Relaxed structures: TiV2MoO6

In TiV2MoO6, every V atom was replaced by Nb or Ta. Each began in the structure of TiV2MoO6, and the atoms and the lattice relaxed within its symmetry.

TiNb2MoO6 (R3), held on the lattice of TiV2MoO6, spin-polarized, relaxed in PBEsol (VASP):
{"group": "R3", "cell": {"a": 4.815, "c": 14.785}, "sites": [["Mo", "3a", 0, 0, 0.5146], ["Nb", "3a", 0, 0, 0.1913], ["Nb", "3a", 0, 0, 0.6889], ["O", "9b", 0.0013, 0.6706, 0.0991], ["O", "9b", 0.0023, 0.3217, 0.9367], ["Ti", "3a", 0, 0, 0.0132]]}
